Relaxed structures: TiVMnCo

Films of TiVMnCo with (110) faces were cut to different thicknesses. Each has the bulk's composition, and bare surfaces. The in-plane lattice was held at the bulk's, and all atoms relaxed.

TiVMnCo (P4mm), spin-polarized, relaxed in PBE (Quantum ESPRESSO):
{"group": "P4mm", "cell": {"a": 2.93, "c": 5.834}, "sites": [["Co", "1b", 0.5, 0.5, 0.7569], ["Mn", "1b", 0.5, 0.5, 0.2377], ["Ti", "1a", 0, 0, 0.4977], ["V", "1a", 0, 0, 0.0077]]}

The (110) surface of TiVMnCo (P4mm), 4.1 Å film, spin-polarized, relaxed in PBE (Quantum ESPRESSO) (doubtful):
8
Lattice="5.7993 0 0 0 4.1455 0 0 0 15.071" pbc="T T F"
Ti 2.888 2.073 6.395
V 5.751 2.073 6.54
Co 1.437 0 6.732
Mn 4.422 0 6.692
Co 1.437 2.073 8.339
Mn 4.422 2.073 8.378
V 5.751 0 8.531
Ti 2.888 0 8.676

The (110) surface of TiVMnCo (P4mm), 6.2 Å film, spin-polarized, relaxed in PBE (Quantum ESPRESSO) (doubtful):
12
Lattice="5.7993 0 0 0 4.1455 0 0 0 17.1419" pbc="T T F"
Ti 2.897 2.073 6.359
V 5.74 2.073 6.547
Mn 4.436 0 6.617
Co 1.409 0 6.688
Ti 2.901 0 8.571
V 5.765 0 8.571
Co 1.459 2.073 8.571
Mn 4.407 2.073 8.571
Co 1.409 0 10.454
Mn 4.436 0 10.525
V 5.74 2.073 10.595
Ti 2.897 2.073 10.783

The (110) surface of TiVMnCo (P4mm), 8.3 Å film, spin-polarized, relaxed in PBE (Quantum ESPRESSO):
16
Lattice="5.7993 0 0 0 4.1455 0 0 0 19.2129" pbc="T T F"
Ti 2.936 2.073 6.376
V 5.749 2.073 6.567
Co 1.417 0 6.694
Mn 4.467 0 6.679
Ti 2.886 0 8.543
V 5.731 0 8.544
Mn 4.394 2.073 8.548
Co 1.417 2.073 8.552
Co 1.417 0 10.661
Mn 4.394 0 10.665
Ti 2.886 2.073 10.67
V 5.731 2.073 10.669
Co 1.417 2.073 12.518
Mn 4.467 2.073 12.534
V 5.749 0 12.646
Ti 2.936 0 12.837
